Cubic Rb3NbTe4 from first principles

This crystal was derived from Rb3TaSe4 (I-43m) by replacing Se by Te, then replacing Ta by Nb.

Structure relaxed by HSE06 in the program VASP. Also run on that structure: rSCAN (GPAW). Relaxed separately: r2SCAN (VASP) and the machine-learned potential MACE-MPA-0.

Computing times, on virtual CPUs of a shared Intel Xeon server
Method | k-points | One run
HSE06 (VASP) | 2×2×2 | not given
r2SCAN (VASP) | 4×4×4 | not given
rSCAN (GPAW) | 4×4×4 | 2.8 min on 2 CPUs
DSH (VASP) | 2×2×2 | not given
MACE-MPA-0 | n/a | under 1 s on 1 CPU
One run is the wall time to compute the 8-atom cell from scratch, at fixed geometry with those k-points, plus any analysis of its bands, orbitals and charges, which differs between methods. One run of DSH (VASP) leaves out the run for its permittivity. Semilocal runs correct the energies, forces and stresses of HSE06 (VASP) for a coarse k-mesh, and a single run's time leaves them out.

A machine-learned potential finds that this structure, once disturbed, distorts and gains at least 10 meV per atom. Spin-orbit coupling is left out of the properties listed below, though the crystal holds Te. The HSE06 k-mesh is coarse, which can put its gap about 0.05 eV off.

Cubic, I-43m (No. 217), with a = 8.909 Å
Te 8c (0.330, 0.330, 0.330)
Rb 6b (0, 0, 1/2)
Nb 2a (0, 0, 0)

Rb has 4 Te at 3.64 Å; Nb has 4 Te at 2.62 Å.

Property | Method and value
Band gap (eV) | HSE06 gives 1.84, r2SCAN gives 1.38, rSCAN gives 1.38
Formation energy (eV/atom) | HSE06 gives −0.904, r2SCAN gives −0.985, MACE-MPA-0 gives −0.820
Volume per atom (Å³) | HSE06 gives 44.19, r2SCAN gives 43.56, MACE-MPA-0 gives 44.50
Harmonic-mean electron mass (m_e) | r2SCAN gives 0.850
Harmonic-mean hole mass (m_e) | r2SCAN gives 0.87
Highest TO phonon at Γ (cm⁻¹) | MACE-MPA-0 gives 236

In HSE06 the gap is direct; the valence edge is mainly Te p; the conduction edge is mainly Nb d. The hybrid DSH in the program VASP disagrees on the band gap, giving 2.50 eV. Local-orbital PBEsol in the program SIESTA disagrees on the volume per atom, giving 39.94 Å³.

At 0 K, HSE06 finds almost no stiffness against one strain.